Trigonal PtCoNi6 from first principles

PtCoNi6 was derived from MnCoNi6 (R-3m; itself made from Ni3Fe by substitution) by replacing Mn by Pt.

PBEsol: plane-wave DFT, gave the structure
SevenNet-l3i5: machine-learned potential, relaxed for itself
r2SCAN: meta-GGA DFT, at the PBEsol geometry

Computing times, on virtual CPUs of a shared Intel Xeon (Granite Rapids) server
Method | k-points | One run
PBEsol | 10×10×10 | 2.2 min on 6 CPUs
r2SCAN | 10×10×10 | 2.4 min on 4 CPUs
SevenNet-l3i5 | n/a | under 1 s on 1 CPU
One run is the wall time to compute the 8-atom cell from scratch, at fixed geometry with those k-points, plus any analysis of its bands, orbitals and charges, which differs between methods.

A machine-learned potential finds that this structure, once disturbed, distorts and gains at least 108 meV per atom. The density of states is a broadened average over interpolated bands, and can be 20% or more from the value at the Fermi level itself. Bulk PtCoNi6 was computed with parallel spins. At its relaxed geometry under PBEsol, one antiparallel start ends within 15 meV per magnetic atom, so the true order is left open.

Method | Formation energy (eV/atom) | Spin moment per atom (μB) | Volume per atom (Å³) | Density of states at E_F (states/eV per atom)
PBEsol | 0.093 | 0.69 | 11.16 | 1.58
SevenNet-l3i5 | 0.052 | n/a | 11.45 | n/a
r2SCAN | n/a | 0.78 | n/a | 1.00

It has no band gap in PBEsol, and the states at the Fermi level are mainly Ni d.

At 0 K, SevenNet-l3i5 finds it unstable against strain. In PBEsol it is unstable against its elements.

The crystal is trigonal (R-3m). Its primitive cell in POSCAR format:
PtCoNi6
1.0
1.9906 3.4477 0
-1.9906 3.4477 0
0 -2.2985 6.5056
Pt Co Ni
1 1 6
Direct
0 0 0
0.5 0.5 0.5
0.1291 0.1291 0.3873
0.3806 0.3806 0.1419
0.7487 0.7487 0.2462
0.6194 0.6194 0.8581
0.8709 0.8709 0.6127
0.2513 0.2513 0.7538